Crystal record: ScMnAl2O6 (Pc)

The starting structure is that of CrAl3O6 (Pc), with Cr replaced by Mn, and the Al on one of its sites replaced by Sc.

VASP relaxed the atoms and the lattice in PBE+U, with PBE PAW potentials (O, Al, Sc_sv, Mn_pv), a 520 eV cutoff, Gaussian smearing of 0.05 eV, U = 3.9 eV on Mn d and 4×5×3 k-points along the computed cell's own vectors. r2SCAN was run once at that geometry, with no U, from the same starting spins. The spins are collinear and spin–orbit coupling is left out, so no moment has an orbital part. An atom's moment is the part within a sphere round it, so the atoms' moments needn't add up to the cell's. In a test, such moments on V to Ni lay typically 0.2 to 0.4 μB from measured ordered moments. In a test, a search of spin orders like the one below ended with antiparallel spins for three in four known antiferromagnets, and with parallel ones for seven in eight ferromagnets.

Computing times, on virtual CPUs of a shared Intel Xeon server
Method | k-points | Work | Runs | Total CPU time
PBE+U (VASP) | 4×5×3 | 1 cell of 20 atoms, relaxed | 3 | 35 min
r2SCAN (VASP) | 4×5×3 | 1 cell of 20 atoms, fixed geometry | 1 | 25 min
A total includes any relaxation, mostly from another method's geometry, and further runs for band edges, spin states, other properties or references, whose cells and meshes can differ.

The PBE+U formation energy is against the pure elements, each relaxed by the same method but with no U on Mn. It includes the fitted corrections of Wang et al. (2021) that the Materials Project uses: −0.687 eV for each O and −1.668 eV for each Mn. In a test on known compounds, such values lay typically 0.05 eV per atom from measured enthalpies, and over 0.18 in one case of ten. It doesn't show whether the crystal is stable against other compounds.

Net spin moment of the 20-atom cell: PBE+U gives 8.00 μB, r2SCAN gives 8.00 μB
Formation energy: PBE+U gives −3.118 eV/atom
Volume: PBE+U gives 10.08 Å³ per atom

In PBE+U the state given has parallel spins, and a gap at the computed k-points. Its spins started with sizes of 5 μB on Mn. The crystal was first relaxed from a start with parallel spins, and one other pattern of signs was then tried at that geometry. The first state is the one given. The other had antiparallel spins that cancel, and lay 15 meV per atom of Mn above it. An order that wasn't tried may lie lower. The relaxation kept the symmetry of the atoms and their starting spins. Any distortions of under 0.02 Å were then averaged out.

The crystal is monoclinic, Pc (No. 7), with a = 5.371 Å, b = 5.052 Å, c = 7.470 Å, β = 96.1°. These and the sites are of the conventional cell, and the computed one has 20 atoms.

Element | Site | Position | Spin moment in PBE+U (μB) | Spin moment in r2SCAN (μB)
O | 2a | 0.6382, 0.3696, 0.3990 | −0.02 | 0.01
O | 2a | 0.8809, 0.1372, 0.1043 | 0.04 | 0.05
O | 2a | 0.1698, 0.1640, 0.4084 | 0.00 | 0.00
O | 2a | 0.3518, 0.3365, 0.0927 | −0.05 | −0.03
O | 2a | 0.4682, 0.1942, 0.7500 | 0.03 | 0.04
O | 2a | 0.0053, 0.6779, 0.2481 | −0.03 | 0.00
Al | 2a | 0.2923, 0.5008, 0.3532 | 0.00 | 0.00
Al | 2a | 0.2066, 0.0054, 0.6404 | 0.01 | 0.01
Sc | 2a | 0.7879, 0.0022, 0.8552 | 0.01 | 0.01
Mn | 2a | 0.6989, 0.4939, 0.1486 | 3.89 | 3.76